Relaxed structures: BaGe

In BaGe, one Ba atom in 16 was replaced by K, Ca or Cs. All runs used one cell of 32 atoms, in which the atoms and the lattice relaxed.

K substituting for Ba in BaGe (Cmcm), 1 in 16, relaxed in LDA:
{"group": "Fmm2", "cell": {"a": 9.888, "b": 16.65, "c": 23.607}, "sites": [["Ba", "4a", 0, 0, 0.7571], ["Ba", "8b", 0.25, 0.25, 0.0072], ["Ba", "8c", 0, 0.123, 0.1193], ["Ba", "8c", 0, 0.1251, 0.617], ["Ba", "8c", 0, 0.2487, 0.2582], ["Ba", "8d", 0.2498, 0, 0.0071], ["Ba", "16e", 0.2478, 0.1235, 0.3674], ["Ge", "4a", 0, 0, 0.4064], ["Ge", "4a", 0, 0, 0.9054], ["Ge", "8b", 0.25, 0.25, 0.1551], ["Ge", "8c", 0, 0.1251, 0.9696], ["Ge", "8c", 0, 0.1257, 0.4699], ["Ge", "8c", 0, 0.2494, 0.9052], ["Ge", "8d", 0.2464, 0, 0.6551], ["Ge", "16e", 0.2464, 0.1259, 0.7192], ["K", "4a", 0, 0, 0.2571]]}

Ca substituting for Ba in BaGe (Cmcm), 1 in 16, relaxed in LDA:
{"group": "Fmm2", "cell": {"a": 9.793, "b": 16.625, "c": 23.586}, "sites": [["Ba", "4a", 0, 0, 0.758], ["Ba", "8b", 0.25, 0.25, 0.0077], ["Ba", "8c", 0, 0.1243, 0.619], ["Ba", "8c", 0, 0.1274, 0.1168], ["Ba", "8c", 0, 0.2497, 0.7591], ["Ba", "8d", 0.2497, 0, 0.0076], ["Ba", "16e", 0.2471, 0.1233, 0.3668], ["Ca", "4a", 0, 0, 0.2447], ["Ge", "4a", 0, 0, 0.4043], ["Ge", "4a", 0, 0, 0.9052], ["Ge", "8b", 0.25, 0.25, 0.1575], ["Ge", "8c", 0, 0.125, 0.9694], ["Ge", "8c", 0, 0.1255, 0.4696], ["Ge", "8c", 0, 0.2493, 0.9055], ["Ge", "8d", 0.2452, 0, 0.1553], ["Ge", "16e", 0.2446, 0.1227, 0.2214]]}

Cs substituting for Ba in BaGe (Cmcm), 1 in 16, relaxed in LDA:
{"group": "Fmm2", "cell": {"a": 9.913, "b": 16.661, "c": 23.745}, "sites": [["Ba", "4a", 0, 0, 0.7562], ["Ba", "8b", 0.25, 0.25, 0.0071], ["Ba", "8c", 0, 0.1214, 0.12], ["Ba", "8c", 0, 0.1254, 0.6161], ["Ba", "8c", 0, 0.2472, 0.2567], ["Ba", "8d", 0.2484, 0, 0.0072], ["Ba", "16e", 0.2474, 0.1237, 0.3678], ["Cs", "4a", 0, 0, 0.2653], ["Ge", "4a", 0, 0, 0.4115], ["Ge", "4a", 0, 0, 0.9047], ["Ge", "8b", 0.25, 0.25, 0.1533], ["Ge", "8c", 0, 0.125, 0.9688], ["Ge", "8c", 0, 0.1271, 0.4715], ["Ge", "8c", 0, 0.2498, 0.9047], ["Ge", "8d", 0.244, 0, 0.6549], ["Ge", "16e", 0.2426, 0.1273, 0.7177]]}
